Relaxed structures: HgZnTe2

Films of HgZnTe2 with (11-20) faces were cut to different thicknesses. Each has the bulk's composition, and bare surfaces. Indices refer to the conventional cell of the ordered crystal (R3m). On the cubic axes of the simpler crystal in which Zn and Hg aren't told apart, (11-20) is of the type {110}. The in-plane lattice was held at the bulk's, and all atoms relaxed.

The (11-20) surface of HgZnTe2 (R3m), 4.4 Å film, relaxed in PBEsol (VASP):
8
Lattice="7.7222 0 0 -2.5609 7.2643 0 0 0 15.2235" pbc="T T F"
Te 6.724 0.834 6.149
Te 1.386 4.354 6.37
Zn 1.078 1.925 7.248
Hg 3.706 5.599 7.27
Hg 4.986 1.967 7.954
Zn -0.202 5.557 7.976
Te 2.666 0.722 8.853
Te 5.443 4.466 9.075

The (11-20) surface of HgZnTe2 (R3m), 6.7 Å film, relaxed in PBEsol (VASP):
12
Lattice="7.7222 0 0 -2.5609 7.2643 0 0 0 17.4471" pbc="T T F"
Te 6.574 0.99 6.22
Te 1.176 4.444 6.427
Hg 3.61 5.623 6.925
Zn 1.095 1.939 7.085
Te 2.714 0.73 8.724
Hg 5.47 1.648 8.724
Te 5.396 4.478 8.724
Zn 0.188 5.289 8.724
Zn 1.095 1.939 10.362
Hg 3.61 5.623 10.522
Te 1.176 4.444 11.02
Te 6.574 0.99 11.227

The (11-20) surface of HgZnTe2 (R3m), 8.9 Å film, relaxed in PBEsol (VASP):
16
Lattice="7.7222 0 0 -2.5609 7.2643 0 0 0 19.6706" pbc="T T F"
Te 6.61 0.94 6.087
Te 1.202 4.467 6.453
Zn 1.014 1.972 7.143
Hg 3.626 5.655 7.073
Hg 5.246 1.751 8.371
Zn 0.124 5.355 8.656
Te 2.612 0.777 8.794
Te 5.352 4.508 8.896
Te 6.633 0.876 10.774
Te 1.331 4.409 10.877
Zn 1.404 1.723 11.015
Hg 3.966 5.383 11.299
Zn -0.267 5.604 12.528
Hg 4.906 2.023 12.597
Te 2.483 0.835 13.218
Te 5.329 4.572 13.584
